Relaxed structures: CdO

Hydrostatic pressure was applied to CdO. The atoms and the lattice relaxed at each pressure.

CdO (F-43m), relaxed in WC (ABINIT):
{"group": "F-43m", "cell": {"a": 5.055}, "sites": [["Cd", "4a", 0, 0, 0], ["O", "4c", 0.25, 0.25, 0.25]]}

CdO (F-43m), relaxed in SCAN (GPAW):
{"group": "F-43m", "cell": {"a": 5.061}, "sites": [["Cd", "4a", 0, 0, 0], ["O", "4c", 0.25, 0.25, 0.25]]}

CdO (F-43m), relaxed in optB88-vdW (SIESTA):
{"group": "F-43m", "cell": {"a": 5.139}, "sites": [["Cd", "4a", 0, 0, 0], ["O", "4c", 0.25, 0.25, 0.25]]}

CdO (F-43m), at 3 GPa, relaxed in r2SCAN (VASP):
{"group": "F-43m", "cell": {"a": 5.05}, "sites": [["Cd", "4a", 0, 0, 0], ["O", "4c", 0.25, 0.25, 0.25]]}

CdO (F-43m), at 3 GPa, relaxed in PBEsol (VASP):
{"group": "F-43m", "cell": {"a": 5.028}, "sites": [["Cd", "4a", 0, 0, 0], ["O", "4c", 0.25, 0.25, 0.25]]}

CdO (F-43m), at 3 GPa, relaxed in WC (ABINIT):
{"group": "F-43m", "cell": {"a": 5.01}, "sites": [["Cd", "4a", 0, 0, 0], ["O", "4c", 0.25, 0.25, 0.25]]}

CdO (F-43m), at 3 GPa, relaxed in SCAN (GPAW):
{"group": "F-43m", "cell": {"a": 5.017}, "sites": [["Cd", "4a", 0, 0, 0], ["O", "4c", 0.25, 0.25, 0.25]]}

CdO (F-43m), at 3 GPa, relaxed in optB88-vdW (SIESTA):
{"group": "F-43m", "cell": {"a": 5.089}, "sites": [["Cd", "4a", 0, 0, 0], ["O", "4c", 0.25, 0.25, 0.25]]}

CdO (F-43m), at 6 GPa, relaxed in r2SCAN (VASP):
{"group": "F-43m", "cell": {"a": 5.01}, "sites": [["Cd", "4a", 0, 0, 0], ["O", "4c", 0.25, 0.25, 0.25]]}

CdO (F-43m), at 6 GPa, relaxed in PBEsol (VASP):
{"group": "F-43m", "cell": {"a": 4.989}, "sites": [["Cd", "4a", 0, 0, 0], ["O", "4c", 0.25, 0.25, 0.25]]}

CdO (F-43m), at 6 GPa, relaxed in WC (ABINIT):
{"group": "F-43m", "cell": {"a": 4.971}, "sites": [["Cd", "4a", 0, 0, 0], ["O", "4c", 0.25, 0.25, 0.25]]}

CdO (F-43m), at 6 GPa, relaxed in SCAN (GPAW):
{"group": "F-43m", "cell": {"a": 4.979}, "sites": [["Cd", "4a", 0, 0, 0], ["O", "4c", 0.25, 0.25, 0.25]]}

CdO (F-43m), at 6 GPa, relaxed in optB88-vdW (SIESTA):
{"group": "F-43m", "cell": {"a": 5.047}, "sites": [["Cd", "4a", 0, 0, 0], ["O", "4c", 0.25, 0.25, 0.25]]}

CdO (F-43m), at 9 GPa, relaxed in r2SCAN (VASP):
{"group": "F-43m", "cell": {"a": 4.975}, "sites": [["Cd", "4a", 0, 0, 0], ["O", "4c", 0.25, 0.25, 0.25]]}

CdO (F-43m), at 9 GPa, relaxed in PBEsol (VASP):
{"group": "F-43m", "cell": {"a": 4.953}, "sites": [["Cd", "4a", 0, 0, 0], ["O", "4c", 0.25, 0.25, 0.25]]}

CdO (F-43m), at 9 GPa, relaxed in WC (ABINIT):
{"group": "F-43m", "cell": {"a": 4.935}, "sites": [["Cd", "4a", 0, 0, 0], ["O", "4c", 0.25, 0.25, 0.25]]}

CdO (F-43m), at 9 GPa, relaxed in SCAN (GPAW):
{"group": "F-43m", "cell": {"a": 4.944}, "sites": [["Cd", "4a", 0, 0, 0], ["O", "4c", 0.25, 0.25, 0.25]]}

CdO (F-43m), at 9 GPa, relaxed in optB88-vdW (SIESTA):
{"group": "F-43m", "cell": {"a": 5.01}, "sites": [["Cd", "4a", 0, 0, 0], ["O", "4c", 0.25, 0.25, 0.25]]}

CdO (F-43m), at 12 GPa, relaxed in r2SCAN (VASP):
{"group": "F-43m", "cell": {"a": 4.943}, "sites": [["Cd", "4a", 0, 0, 0], ["O", "4c", 0.25, 0.25, 0.25]]}

CdO (F-43m), at 12 GPa, relaxed in PBEsol (VASP):
{"group": "F-43m", "cell": {"a": 4.921}, "sites": [["Cd", "4a", 0, 0, 0], ["O", "4c", 0.25, 0.25, 0.25]]}

CdO (F-43m), at 12 GPa, relaxed in WC (ABINIT):
{"group": "F-43m", "cell": {"a": 4.903}, "sites": [["Cd", "4a", 0, 0, 0], ["O", "4c", 0.25, 0.25, 0.25]]}

CdO (F-43m), at 12 GPa, relaxed in SCAN (GPAW):
{"group": "F-43m", "cell": {"a": 4.912}, "sites": [["Cd", "4a", 0, 0, 0], ["O", "4c", 0.25, 0.25, 0.25]]}

CdO (F-43m), at 12 GPa, relaxed in optB88-vdW (SIESTA):
{"group": "F-43m", "cell": {"a": 4.974}, "sites": [["Cd", "4a", 0, 0, 0], ["O", "4c", 0.25, 0.25, 0.25]]}
